Relaxed structures: RhCu5Al6

One point defect at a time was put into RhCu5Al6: Rh-on-Cu antisite (next to 8 Al and 6 Cu); Al-on-Cu antisite (next to 8 Al, 5 Cu and 1 Rh); Rh-on-Cu antisite (next to 8 Al, 5 Cu and 1 Rh). The perfect cell has 24 atoms. Its lattice was held, and the atoms relaxed.

RhCu5Al6 (Pmmm), relaxed in PBEsol:
{"group": "Pmmm", "cell": {"a": 2.998, "b": 6.022, "c": 8.594}, "sites": [["Al", "2m", 0, 0.2455, 0], ["Al", "4u", 0, 0.2518, 0.3332], ["Cu", "1h", 0.5, 0.5, 0.5], ["Cu", "2s", 0.5, 0, 0.1672], ["Cu", "2t", 0.5, 0.5, 0.1613], ["Rh", "1d", 0.5, 0, 0.5]]}

A neutral Rh-on-Cu antisite (next to 8 Al and 6 Cu) in RhCu5Al6 (Pmmm), 24-atom cell, relaxed in PBEsol:
24
Lattice="5.9956 0 0 0 -6.0223 0 -2.9978 0 -8.5937" pbc="T T T"
Cu -1.499 -3.011 -7.181
Cu 1.499 -3.011 -7.178
Cu -1.499 0 -7.154
Cu 1.499 0 -7.141
Al 0.007 -4.499 -5.725
Al 2.991 -4.499 -5.725
Al 0.007 -1.523 -5.725
Al 2.991 -1.523 -5.725
Cu -1.499 -3.011 -4.302
Cu 1.499 -3.011 -4.293
Rh -1.499 0 -4.331
Rh 1.499 0 -4.294
Al -0.004 -4.512 -2.867
Al 3.002 -4.512 -2.867
Al -0.004 -1.51 -2.867
Al 3.002 -1.51 -2.867
Cu 1.499 -3.011 -1.408
Rh 4.497 -3.011 -1.402
Cu 1.499 0 -1.438
Cu 4.497 0 -1.436
Al 0.006 -4.536 -0.003
Al 2.992 -4.536 -0.003
Al 0.006 -1.487 -0.003
Al 2.992 -1.487 -0.003

A neutral Al-on-Cu antisite (next to 8 Al, 5 Cu and 1 Rh) in RhCu5Al6 (Pmmm), 24-atom cell, relaxed in PBEsol:
24
Lattice="5.9956 0 0 0 -6.0223 0 -2.9978 0 -8.5937" pbc="T T T"
Al -2.982 -4.522 -8.558
Al -0.016 -4.522 -8.558
Al -2.982 -1.5 -8.558
Al -0.016 -1.5 -8.558
Cu -1.499 -3.011 -7.177
Cu 1.499 -3.011 -7.176
Cu -1.499 0 -7.168
Cu 1.499 0 -7.161
Al -0.029 -4.543 -5.725
Al 3.027 -4.543 -5.725
Al -0.029 -1.479 -5.725
Al 3.027 -1.479 -5.725
Cu 1.499 -3.011 -4.481
Cu -1.499 -3.011 -4.318
Rh 1.499 0 -4.289
Rh 4.497 0 -4.135
Al 0.081 -4.406 -2.905
Al 2.917 -4.406 -2.905
Al 0.081 -1.616 -2.905
Al 2.917 -1.616 -2.905
Al 4.497 0 -1.531
Cu 4.497 -3.011 -1.38
Cu 1.499 0 -1.437
Cu 1.499 -3.011 -1.307

A neutral Rh-on-Cu antisite (next to 8 Al, 5 Cu and 1 Rh) in RhCu5Al6 (Pmmm), 24-atom cell, relaxed in PBEsol:
24
Lattice="5.9956 0 0 0 -6.0223 0 -2.9978 0 -8.5937" pbc="T T T"
Al -2.983 -4.525 -8.592
Al -0.015 -4.525 -8.592
Al -2.983 -1.497 -8.592
Al -0.015 -1.497 -8.592
Cu -1.499 -3.011 -7.175
Cu 1.499 -3.011 -7.176
Cu 1.499 0 -7.169
Cu -1.499 0 -7.14
Al 0.01 -4.508 -5.729
Al 2.988 -4.508 -5.729
Al 0.01 -1.514 -5.729
Al 2.988 -1.514 -5.729
Cu -1.499 -3.011 -4.33
Cu 1.499 -3.011 -4.272
Rh -1.499 0 -4.332
Rh 1.499 0 -4.311
Al -0.013 -4.519 -2.866
Al 3.01 -4.519 -2.866
Al -0.013 -1.504 -2.866
Al 3.01 -1.504 -2.866
Cu 1.499 -3.011 -1.427
Cu 4.497 -3.011 -1.399
Cu 1.499 0 -1.444
Rh 4.497 0 -1.388
